Relaxed structures: Ag2SnTe3

One point defect at a time was put into Ag2SnTe3: Ag vacancy (site 1 of 2); Sn vacancy; Sn interstitial. The perfect cell has 36 atoms. Its lattice was held, and the atoms relaxed.

A neutral Ag vacancy (site 1 of 2) in Ag2SnTe3 (Cc), 36-atom cell, relaxed in PBEsol:
35
Lattice="1.3809 -6.7707 7.3742 1.3809 6.7707 7.3742 -10.2648 0 7.4603" pbc="T T T"
Te -0.228 1.163 2.642
Ag -1.285 -1.172 3.605
Te -1.527 -1.199 6.333
Te -5.203 1.197 6.343
Te -1.347 3.344 6.273
Sn -6.586 -1.196 7.148
Sn 1.159 -1.172 7.069
Ag -2.866 -3.456 7.217
Ag 1.268 3.238 7.155
Ag 1.301 -5.632 7.281
Ag -2.575 1.131 7.327
Te 1.301 3.394 9.907
Te -2.632 -3.333 9.966
Te -6.433 -1.156 10.035
Te 1.358 -1.146 9.956
Te -6.473 3.441 9.977
Te -2.55 5.608 10.039
Te -2.754 1.158 10.059
Sn -4.008 -5.591 10.84
Sn -0.086 1.17 10.825
Ag -7.756 -3.44 10.942
Ag -0.066 -3.305 10.916
Sn -7.833 1.189 10.892
Ag -3.828 -1.16 11.133
Ag -3.943 3.449 11.081
Te -7.729 -3.436 13.677
Te -7.531 1.067 13.736
Te 0.047 1.154 13.709
Te -7.872 5.609 13.734
Te -4.038 -0.873 13.844
Te -4.089 3.163 13.793
Sn -1.392 -1.196 14.527
Ag -5.134 -3.272 14.59
Te -5.168 1.153 17.184
Ag -6.244 -1.043 18.382

A neutral Sn vacancy in Ag2SnTe3 (Cc), 36-atom cell, relaxed in PBEsol:
35
Lattice="1.3809 -6.7707 7.3742 1.3809 6.7707 7.3742 -10.2648 0 7.4603" pbc="T T T"
Te -0.195 1.157 2.621
Ag -1.297 -1.138 3.723
Te -1.281 3.279 6.235
Te -5.171 1.174 6.327
Te -0.96 -1.219 6.423
Ag -2.622 -3.212 7.149
Sn -6.612 -1.164 7.213
Ag -2.478 0.955 7.221
Ag 1.323 3.299 7.24
Te 1.301 -1.13 9.551
Te -2.533 -3.338 9.922
Te -6.553 3.394 9.94
Te -2.699 1.119 9.978
Te 1.298 3.397 10.003
Te -2.525 5.599 10.002
Te -6.519 -1.214 10.11
Sn -3.967 -5.571 10.806
Sn -0.01 1.023 10.771
Ag 0.085 -3.198 10.881
Ag -3.979 3.405 10.926
Ag -3.853 -1.165 11
Sn -7.835 1.175 11.064
Ag -7.84 -3.429 11.325
Te -4.036 -1.141 13.747
Te 0.069 1.184 13.673
Te -3.846 3.347 13.68
Te -7.894 5.666 13.707
Te -7.862 0.889 13.853
Te -8.069 -2.984 13.979
Ag -5.393 -3.452 14.547
Sn -1.322 -1.22 14.469
Ag -8.881 -5.498 14.689
Ag -5.251 1.192 14.676
Te -5.286 1.172 17.454
Ag -6.521 -1.182 18.32

A neutral Sn interstitial in Ag2SnTe3 (Cc), 36-atom cell, relaxed in PBEsol:
37
Lattice="1.3809 -6.7707 7.3742 1.3809 6.7707 7.3742 -10.2648 0 7.4603" pbc="T T T"
Te -0.218 1.105 2.607
Ag -1.166 -1.263 3.606
Te -1.249 4.172 6.165
Te -1.41 -0.905 6.299
Te -5.051 1.067 6.466
Ag -2.665 -3.185 7.047
Sn 1.211 -1.271 7.106
Sn -6.716 -1.176 7.122
Ag 0.988 3.008 7.144
Ag -1.582 1.654 7.247
Sn -3.616 3.792 7.837
Te 1.33 3.335 9.828
Te -2.605 -3.48 9.865
Te -2.582 1.159 9.863
Te 1.298 -1.263 9.963
Te -6.359 -1.197 9.962
Te -6.517 3.4 10.03
Te -2.46 5.675 10.051
Ag -3.684 -1.158 10.819
Sn -7.831 1.094 10.797
Sn 0.007 1.142 10.849
Ag -7.77 -3.359 10.885
Ag -3.876 3.396 10.892
Sn -3.947 -5.652 11.023
Ag -0.131 -3.478 10.989
Te -3.998 -1.183 13.542
Te -7.727 -3.499 13.611
Te 0.225 1.366 13.62
Te -3.909 3.357 13.636
Te -7.684 1.046 13.658
Te -8.015 5.405 13.817
Ag -5.221 -3.5 14.643
Ag -8.831 -5.715 14.738
Ag -5.154 1.109 14.715
Sn -2.25 0.718 15.073
Te -5.203 1.059 17.479
Ag -6.403 -1.173 18.485
